Monoclinic Y3Zr3SbAs5 from first principles

This crystal was modelled from YZrP2 (R-3m) by replacing P by Sb, then replacing 83.3% of the Sb by As in an ordered pattern.

Method
The DFT code relaxed the cell in r2SCAN, with the DFT code's soft PAW datasets, plane waves to 500 eV, Gaussian smearing of 0.1 eV. A copy was also relaxed with the hybrid HSE12 and PBEsol.

Computing times, on virtual CPUs of a shared AMD EPYC server
Method | k-points | One run
r2SCAN | 6×6×5 | 3.2 min on 1 CPU
PBEsol | 6×6×5 | 2.4 min on 1 CPU
HSE12 | 6×6×5 | 94 s on 12 CPUs
One run is the wall time to compute the 12-atom cell from scratch, at fixed geometry with those k-points, plus any analysis of its bands, orbitals and charges, which differs between methods.

HSE12 tends to make a metal's bands too wide and its moments too large, so a GGA is often nearer to measurement. HSE12 is a refit of the screened hybrid HSE06, with more exact exchange. The density of states is a broadened average over interpolated bands, and can be 20% or more from the value at the Fermi level itself.

Structure
data_Y3Zr3SbAs5
_symmetry_space_group_name_H-M 'Cm'
_symmetry_Int_Tables_number 8
_cell_length_a 6.953
_cell_length_b 12.022
_cell_length_c 7.009
_cell_angle_alpha 90
_cell_angle_beta 109.34
_cell_angle_gamma 90
loop_
_atom_site_label
_atom_site_fract_x
_atom_site_fract_y
_atom_site_fract_z
As1 0.4201 0.3378 0.2636
As2 0.4236 0 0.2639
As3 0.412 0.1674 0.7364
Sb1 0.9113 0 0.7336
Y1 0.1746 0.1718 0.0082
Y2 0.6582 0 0.0056
Zr1 0.1553 0.3242 0.4929
Zr2 0.1828 0 0.4946

Stability
At 0 K, r2SCAN finds no imaginary vibration at the zone centre. Its r2SCAN energy of mixing from YZrSb2 and YZrAs2 in the R-3m structure is +17 meV/atom.

Properties
Property | r2SCAN | HSE12 | PBEsol
Formation energy (eV/atom) | −1.465 | n/a | −1.292
Volume per atom (Å³) | 23.03 | 22.71 | 22.22
Bulk modulus (GPa) | n/a | n/a | 100
Density of states within 0.4 eV of E_F (states/eV per atom) | 0.41 | 0.34 | 0.41
Shear modulus (GPa) | n/a | n/a | 55

It has no band gap in r2SCAN, and the states at the Fermi level are mainly Zr d and Y d. It has none in HSE12 either.